Relaxed structures: Sn2Ge5Si

The amount of Bi in Sn2Ge5Si was varied, by putting it in place of one Sn atom (next to 4 Ge) in cells of 32 and 16 atoms. In each cell the atoms and the lattice relaxed.

Sn2Ge5Si (R3m), relaxed in LDA (CP2K):
{"group": "R3m", "cell": {"a": 4.088, "c": 40.144}, "sites": [["Ge", "3a", 0, 0, 0.2529], ["Ge", "3a", 0, 0, 0.3132], ["Ge", "3a", 0, 0, 0.4978], ["Ge", "3a", 0, 0, 0.7519], ["Ge", "3a", 0, 0, 0.8121], ["Si", "3a", 0, 0, 0.9978], ["Sn", "3a", 0, 0, 0.0616], ["Sn", "3a", 0, 0, 0.5626]]}

Bi substituting for Sn (next to 4 Ge) in Sn2Ge5Si (R3m), 12.5% Bi, relaxed in r2SCAN (our DFT code):
{"group": "R3m", "cell": {"a": 8.344, "c": 41.044}, "sites": [["Bi", "3a", 0, 0, 0.5625], ["Ge", "3a", 0, 0, 0.2537], ["Ge", "3a", 0, 0, 0.3139], ["Ge", "3a", 0, 0, 0.4947], ["Ge", "3a", 0, 0, 0.7518], ["Ge", "3a", 0, 0, 0.8117], ["Ge", "9b", 0.0002, 0.5001, 0.7517], ["Ge", "9b", 0.0009, 0.5005, 0.4972], ["Ge", "9b", 0.003, 0.5015, 0.8116], ["Ge", "9b", 0.1667, 0.3335, 0.6477], ["Ge", "9b", 0.173, 0.346, 0.5876], ["Si", "3a", 0, 0, 0.9981], ["Si", "9b", 0.0006, 0.5003, 0.9979], ["Sn", "3a", 0, 0, 0.0615], ["Sn", "9b", 0.1667, 0.3334, 0.3949], ["Sn", "9b", 0.1685, 0.337, 0.8953]]}

Bi substituting for Sn (next to 4 Ge) in Sn2Ge5Si (R3m), 12.5% Bi, relaxed in PBE (our DFT code):
{"group": "R3m", "cell": {"a": 8.453, "c": 41.617}, "sites": [["Bi", "3a", 0, 0, 0.4375], ["Ge", "3a", 0, 0, 0.1884], ["Ge", "3a", 0, 0, 0.2484], ["Ge", "3a", 0, 0, 0.5053], ["Ge", "3a", 0, 0, 0.6859], ["Ge", "3a", 0, 0, 0.7461], ["Ge", "9b", 0.0127, 0.5064, 0.7457], ["Ge", "9b", 0.1667, 0.3333, 0.5818], ["Ge", "9b", 0.1667, 0.3334, 0.0188], ["Ge", "9b", 0.1672, 0.3345, 0.8361], ["Ge", "9b", 0.1683, 0.3366, 0.5218], ["Si", "3a", 0, 0, 0.0019], ["Si", "9b", 0.1671, 0.3341, 0.3352], ["Sn", "3a", 0, 0, 0.9386], ["Sn", "9b", 0.0001, 0.5, 0.9385], ["Sn", "9b", 0.0041, 0.502, 0.438]]}

Bi substituting for Sn (next to 4 Ge) in Sn2Ge5Si (R3m), 12.5% Bi, relaxed in LDA (CP2K):
{"group": "R3m", "cell": {"a": 8.212, "c": 40.274}, "sites": [["Bi", "3a", 0, 0, 0.4374], ["Ge", "3a", 0, 0, 0.1882], ["Ge", "3a", 0, 0, 0.2484], ["Ge", "3a", 0, 0, 0.5054], ["Ge", "3a", 0, 0, 0.686], ["Ge", "3a", 0, 0, 0.7464], ["Ge", "9b", 0.0001, 0.5, 0.2485], ["Ge", "9b", 0.0143, 0.5071, 0.7458], ["Ge", "9b", 0.1667, 0.3334, 0.0189], ["Ge", "9b", 0.1672, 0.3343, 0.8361], ["Ge", "9b", 0.1683, 0.3366, 0.5216], ["Si", "3a", 0, 0, 0.002], ["Si", "9b", 0.1669, 0.3339, 0.3354], ["Sn", "3a", 0, 0, 0.9383], ["Sn", "9b", 0.0002, 0.5001, 0.9383], ["Sn", "9b", 0.0042, 0.5021, 0.438]]}

Bi substituting for Sn (next to 4 Ge) in Sn2Ge5Si (R3m), 25% Bi, relaxed in r2SCAN (our DFT code):
16
Lattice="2.0812 -3.6047 0 2.0812 3.6047 0 0 2.4031 27.9152" pbc="T T T"
Sn 2.081 3.605 2.384
Ge 2.081 1.202 3.359
Ge 2.081 1.202 5.822
Ge 2.081 -1.202 6.571
Bi 2.081 -1.202 9.611
Ge 2.081 3.605 10.914
Ge 2.081 3.605 13.383
Si 2.081 1.202 14.092
Sn 2.081 1.202 16.707
Ge 2.081 -1.202 17.673
Ge 2.081 -1.202 20.132
Ge 2.081 3.605 20.893
Sn 2.081 3.605 23.548
Ge 2.081 1.202 24.51
Ge 2.081 1.202 26.973
Si 2.081 -1.202 27.687

Bi substituting for Sn (next to 4 Ge) in Sn2Ge5Si (R3m), 25% Bi, relaxed in PBE (our DFT code):
16
Lattice="2.1097 -3.6542 0 2.1097 3.6542 0 0 2.4361 28.229" pbc="T T T"
Sn 2.11 3.654 2.419
Ge 2.11 1.218 3.41
Ge 2.11 1.218 5.909
Ge 2.11 -1.218 6.679
Bi 2.11 -1.218 9.701
Ge 2.11 3.654 11.009
Ge 2.11 3.654 13.524
Si 2.11 1.218 14.234
Sn 2.11 1.218 16.874
Ge 2.11 -1.218 17.855
Ge 2.11 -1.218 20.352
Ge 2.11 3.654 21.124
Sn 2.11 3.654 23.815
Ge 2.11 1.218 24.795
Ge 2.11 1.218 27.294
Si 2.11 -1.218 28.011

Bi substituting for Sn (next to 4 Ge) in Sn2Ge5Si (R3m), 25% Bi, relaxed in LDA (CP2K):
16
Lattice="2.048 -3.5472 0 2.048 3.5472 0 0 2.3648 27.3836" pbc="T T T"
Sn 2.048 3.547 2.36
Ge 2.048 1.182 3.311
Ge 2.048 1.182 5.737
Ge 2.048 -1.182 6.47
Bi 2.048 -1.182 9.388
Ge 2.048 3.547 10.68
Ge 2.048 3.547 13.121
Si 2.048 1.182 13.81
Sn 2.048 1.182 16.379
Ge 2.048 -1.182 17.321
Ge 2.048 -1.182 19.745
Ge 2.048 3.547 20.495
Sn 2.048 3.547 23.101
Ge 2.048 1.182 24.042
Ge 2.048 1.182 26.469
Si 2.048 -1.182 27.177
